Relaxed structures: Sn8STe7

In Sn8STe7, every Sn atom was replaced by Ge, Cd or Hg. Each began in the structure of Sn8STe7, and the atoms and the lattice relaxed within its symmetry.

Hg8STe7 (Pmmm), held on the lattice of Sn8STe7, relaxed in PBEsol (VASP):
{"group": "Pmmm", "cell": {"a": 4.396, "b": 8.782, "c": 12.473}, "sites": [["Hg", "2o", 0.5, 0.2444, 0], ["Hg", "2p", 0.5, 0.2264, 0.5], ["Hg", "2q", 0, 0, 0.2718], ["Hg", "2r", 0, 0.5, 0.2574], ["S", "1c", 0, 0, 0.5], ["Te", "1a", 0, 0, 0], ["Te", "1e", 0, 0.5, 0], ["Te", "1g", 0, 0.5, 0.5], ["Te", "4v", 0.5, 0.2365, 0.269]]}
